Crystal record: Na5HCl3F (Cm)

This crystal was modelled from Cs5HF4 (C2/m) by replacing Cs by Na, then replacing 75% of the F by Cl in an ordered pattern.

How was it computed?
r2SCAN: meta-GGA DFT (VASP), gave the structure
HSE06: hybrid DFT (VASP), at the r2SCAN geometry
PBEsol: plane-wave DFT (GPAW), relaxed for itself

Computing times, on virtual CPUs of a shared Intel Xeon server
Method | k-points | One run
r2SCAN (VASP) | 8×8×8 | not given
PBEsol (GPAW) | 8×8×8 | 6.8 min on 8 CPUs
HSE06 (VASP) | 5×5×5 | not given
One run is the wall time to compute the 10-atom cell from scratch, at fixed geometry with those k-points, plus any analysis of its bands, orbitals and charges, which differs between methods.

Where are the atoms?
data_Na5HCl3F
_symmetry_space_group_name_H-M 'Cm'
_symmetry_Int_Tables_number 8
_cell_length_a 12.437
_cell_length_b 3.696
_cell_length_c 9.187
_cell_angle_alpha 90
_cell_angle_beta 118.44
_cell_angle_gamma 90
loop_
_atom_site_label
_atom_site_fract_x
_atom_site_fract_y
_atom_site_fract_z
H1 0.9863 0 0.4674
Cl1 0.7996 0 0.6983
Cl2 0.1978 0 0.2974
Cl3 0.5991 0 0.9037
F1 0.3981 0 0.1016
Na1 0.9866 0 0.0161
Na2 0.8185 0 0.2007
Na3 0.2231 0 0.8366
Na4 0.5796 0 0.3927
Na5 0.4114 0 0.5854

What does the calculation predict?
Band gap (eV): r2SCAN gives 4.66, HSE06 gives 5.23, PBEsol gives 3.86
Formation energy (eV/atom): r2SCAN gives −1.856, PBEsol gives −1.648
Volume per atom (Å³): r2SCAN gives 18.57, PBEsol gives 18.71
Harmonic-mean electron mass (m_e): r2SCAN gives 0.733, PBEsol gives 0.720

In r2SCAN the gap is indirect; the valence edge is mainly H s; the conduction edge is mainly Na s and Cl s.

What is known of its stability?
At 0 K, the machine-learned potential SevenNet-0+D3(BJ) finds no imaginary vibration in a supercell of 40 atoms. Its r2SCAN energy of mixing from Na5HF4 and Na5HCl4 in the C2/m structure is +38 meV/atom.